Crystal record: Ca4Mg (P-421c)

The starting structure is a calculated one from the Alexandria database (agm003297517).

How was it computed?
We optimised the atoms and lattice with plane-wave r2SCAN in our DFT code, keeping the symmetry. We then ran the hybrid HSE06 (our DFT code) on the result. For comparison we relaxed it with PBEsol (our DFT code) and the machine-learned potential SevenNet-l3i5.

Computing times, on virtual CPUs of a shared AMD EPYC server
Method | k-points | One run
r2SCAN (our DFT code) | 4×4×4 | 78 s on 1 CPU
r2SCAN (GPAW) | 4×4×4 | not given
PBEsol (our DFT code) | 4×4×4 | 44 s on 1 CPU
MVS (VASP) | 4×4×4 | not given
r2SCAN (our DFT code, second run) | 4×4×4 | 41 s on 1 CPU
HISS (our DFT code) | 4×4×4 | 87 s on 4 CPUs
HSE06 (our DFT code) | 4×4×4 | 1.8 min on 4 CPUs
SevenNet-l3i5 | n/a | under 1 s on 1 CPU
One run is the wall time to compute the 10-atom cell from scratch, at fixed geometry with those k-points, plus any analysis of its bands, orbitals and charges, which differs between methods.

HSE06 tends to make a metal's bands too wide and its moments too large, so a GGA is often nearer to measurement. The density of states is a broadened average over interpolated bands, and can be 20% or more from the value at the Fermi level itself.

Where are the atoms?
data_Ca4Mg
_symmetry_space_group_name_H-M 'P-421c'
_symmetry_Int_Tables_number 114
_cell_length_a 7.149
_cell_length_b 7.149
_cell_length_c 7.788
_cell_angle_alpha 90
_cell_angle_beta 90
_cell_angle_gamma 90
loop_
_atom_site_label
_atom_site_fract_x
_atom_site_fract_y
_atom_site_fract_z
Mg1 0 0 0
Ca1 0.1302 0.268 0.3431

What is known of its stability?
At 0 K, PBEsol finds no imaginary vibration at the zone centre. In r2SCAN it is unstable against its elements.

What does the calculation predict?
Formation energy (eV/atom): r2SCAN gives 0.046, PBEsol gives 0.047, SevenNet-l3i5 gives 0.027
Volume per atom (Å³): r2SCAN gives 39.80, PBEsol gives 38.02, SevenNet-l3i5 gives 39.79
Bulk modulus (GPa): PBEsol gives 19, SevenNet-l3i5 gives 16
Density of states at E_F (states/eV per atom): r2SCAN gives 1.07, HSE06 gives 0.87, PBEsol gives 1.25
Shear modulus (GPa): PBEsol gives 7, SevenNet-l3i5 gives 10
Debye temperature from elasticity (K): PBEsol gives 207, SevenNet-l3i5 gives 252
Highest phonon at Γ (cm⁻¹): PBEsol gives 206, SevenNet-l3i5 gives 209

It has no band gap in r2SCAN. It has none in HISS or HSE06 either.